Relaxed structures: Al2PAs

In Al2PAs, every Al atom was replaced by Ga or In. Each began in the structure of Al2PAs, and the atoms and the lattice relaxed within its symmetry.

Al2PAs (R-3m), relaxed in PBEsol (VASP):
{"group": "R-3m", "cell": {"a": 3.607, "c": 18.134}, "sites": [["Al", "6c", 0, 0, 0.2451], ["As", "3a", 0, 0, 0], ["P", "3b", 0, 0, 0.5]]}

Ga2PAs (R-3m), relaxed in PBEsol (VASP):
{"group": "R-3m", "cell": {"a": 3.632, "c": 18.447}, "sites": [["As", "3a", 0, 0, 0], ["Ga", "6c", 0, 0, 0.2437], ["P", "3b", 0, 0, 0.5]]}

In2PAs (R-3m), relaxed in PBEsol (VASP):
{"group": "R-3m", "cell": {"a": 3.911, "c": 19.442}, "sites": [["As", "3a", 0, 0, 0], ["In", "6c", 0, 0, 0.2461], ["P", "3b", 0, 0, 0.5]]}

Ga2PAs (R-3m), held on the lattice of Al2PAs, relaxed in PBEsol (VASP):
{"group": "R-3m", "cell": {"a": 3.607, "c": 18.134}, "sites": [["As", "3a", 0, 0, 0], ["Ga", "6c", 0, 0, 0.2441], ["P", "3b", 0, 0, 0.5]]}
